Orthorhombic Nb6Mo5Mn from first principles

The starting structure is a calculated one from the Alexandria database (agm006113121).

r2SCAN: meta-GGA DFT (our DFT code), gave the structure
HSE06: hybrid DFT (our DFT code), at the r2SCAN geometry
PBEsol: plane-wave DFT (our DFT code), relaxed for itself
SevenNet-l3i5: machine-learned potential, relaxed for itself

Computing times, on virtual CPUs of a shared AMD EPYC server
Method | k-points | One run
r2SCAN (our DFT code) | 7×7×7 | 2.2 min on 1 CPU
r2SCAN (VASP) | 7×7×7 | not given
PBEsol (our DFT code) | 7×7×7 | 78 s on 1 CPU
r2SCAN (our DFT code, second run) | 7×7×7 | 1.8 min on 1 CPU
HSE06 (our DFT code) | 7×7×7 | 2.2 min on 16 CPUs
HISS (our DFT code) | 7×7×7 | 3.1 min on 16 CPUs
SevenNet-l3i5 | n/a | under 1 s on 1 CPU
One run is the wall time to compute the 12-atom cell from scratch, at fixed geometry with those k-points, plus any analysis of its bands, orbitals and charges, which differs between methods.

The properties listed below are for a state with no moment on Mn. The formation energy's elemental references include antiferromagnetic fcc Mn. HSE06 tends to make a metal's bands too wide and its moments too large, so a GGA is often nearer to measurement. The density of states is a broadened average over interpolated bands, and can be 20% or more from the value at the Fermi level itself.

Orthorhombic, Immm (No. 71), with a = 4.521 Å, b = 6.396 Å, c = 13.539 Å
Mn 2c (0, 0, 1/2)
Nb 4g (0, 0.254, 0), 8l (0, 0.248, 0.3355)
Mo 2b (1/2, 0, 0), 4i (0, 0, 0.1666), 4j (0, 1/2, 0.1652)

Property | r2SCAN | HSE06 | PBEsol | SevenNet-l3i5
Formation energy (eV/atom) | −0.084 | n/a | −0.111 | −0.091
Volume per atom (Å³) | 16.31 | n/a | 15.94 | 16.69
Bulk modulus (GPa) | n/a | n/a | 231 | 204
Density of states within 0.4 eV of E_F (states/eV per atom) | 0.65 | 0.56 | 0.67 | n/a
Shear modulus (GPa) | n/a | n/a | 90 | 36
Debye temperature from elasticity (K) | n/a | n/a | 408 | 264
Highest phonon at Γ (cm⁻¹) | n/a | n/a | 262 | 206

It has no band gap in r2SCAN, and the states at the Fermi level are mainly Mo d and Nb d. It has none in HSE06 or HISS either.

At 0 K, PBEsol finds no imaginary vibration at the zone centre.